Relaxed structures: Sr2FeO3Cl

In Sr2FeO3Cl, the spins of the Fe atoms were started parallel, alternating in sign from one plane of Fe to the next, or absent. The atoms, the lattice and the sizes of the moments relaxed in each state.

Sr2FeO3Cl (P4/nmm), spins ferromagnetic, relaxed in PBEsol (VASP):
{"group": "P4/nmm", "origin": 2, "cell": {"a": 3.879, "c": 14.288}, "sites": [["Cl", "2c", 0.25, 0.25, 0.4253], ["Fe", "2c", 0.25, 0.25, 0.208], ["O", "2c", 0.25, 0.25, 0.0747], ["O", "4f", 0.25, 0.75, 0.2292], ["Sr", "2c", 0.25, 0.25, 0.6563], ["Sr", "2c", 0.25, 0.25, 0.9033]]}

Sr2FeO3Cl (P4/nmm), spins alternating (100) planes, relaxed in PBEsol (VASP):
{"group": "P4/nmm", "origin": 2, "cell": {"a": 3.882, "c": 14.276}, "sites": [["Cl", "2c", 0.25, 0.25, 0.5747], ["Fe", "2c", 0.25, 0.25, 0.792], ["O", "2c", 0.25, 0.25, 0.9252], ["O", "4f", 0.25, 0.75, 0.2291], ["Sr", "2c", 0.25, 0.25, 0.097], ["Sr", "2c", 0.25, 0.25, 0.3437]]}

Sr2FeO3Cl (P4/nmm), no spin, relaxed in PBEsol (VASP):
{"group": "P4/nmm", "origin": 2, "cell": {"a": 3.782, "c": 14.422}, "sites": [["Cl", "2c", 0.25, 0.25, 0.4214], ["Fe", "2c", 0.25, 0.25, 0.2054], ["O", "2c", 0.25, 0.25, 0.0758], ["O", "4f", 0.25, 0.75, 0.2242], ["Sr", "2c", 0.25, 0.25, 0.6623], ["Sr", "2c", 0.25, 0.25, 0.9064]]}
